Relaxed structures: FePt4PdSb

In FePt4PdSb, every Pt atom was replaced by Co, Ni or Au. Each began in the structure of FePt4PdSb, and the atoms and the lattice relaxed within its symmetry.

FePt4PdSb (P4/mmm), spin-polarized, relaxed in r2SCAN (VASP):
{"group": "P4/mmm", "cell": {"a": 3.951, "c": 7.451}, "sites": [["Fe", "1a", 0, 0, 0], ["Pd", "1c", 0.5, 0.5, 0], ["Pt", "4i", 0, 0.5, 0.2528], ["Sb", "1d", 0.5, 0.5, 0.5]]}

FeNi4PdSb (P4/mmm), spin-polarized, relaxed in PBEsol (VASP):
{"group": "P4/mmm", "cell": {"a": 3.615, "c": 7.147}, "sites": [["Fe", "1a", 0, 0, 0], ["Ni", "4i", 0, 0.5, 0.2496], ["Pd", "1c", 0.5, 0.5, 0], ["Sb", "1d", 0.5, 0.5, 0.5]]}

FeAu4PdSb (P4/mmm), spin-polarized, not the ground state, relaxed in PBEsol (VASP):
{"group": "P4/mmm", "cell": {"a": 3.918, "c": 8.277}, "sites": [["Au", "4i", 0, 0.5, 0.24], ["Fe", "1a", 0, 0, 0], ["Pd", "1c", 0.5, 0.5, 0], ["Sb", "1d", 0.5, 0.5, 0.5]]}

FeNi4PdSb (P4/mmm), held on the lattice of FePt4PdSb, spin-polarized, relaxed in r2SCAN (VASP) (doubtful):
{"group": "P4/mmm", "cell": {"a": 3.951, "c": 7.451}, "sites": [["Fe", "1a", 0, 0, 0], ["Ni", "4i", 0, 0.5, 0.2391], ["Pd", "1c", 0.5, 0.5, 0], ["Sb", "1d", 0.5, 0.5, 0.5]]}

FeNi4PdSb (P4/mmm), held on the lattice of FePt4PdSb, spin-polarized, relaxed in PBEsol (VASP):
{"group": "P4/mmm", "cell": {"a": 3.898, "c": 7.495}, "sites": [["Fe", "1a", 0, 0, 0], ["Ni", "4i", 0, 0.5, 0.2379], ["Pd", "1c", 0.5, 0.5, 0], ["Sb", "1d", 0.5, 0.5, 0.5]]}
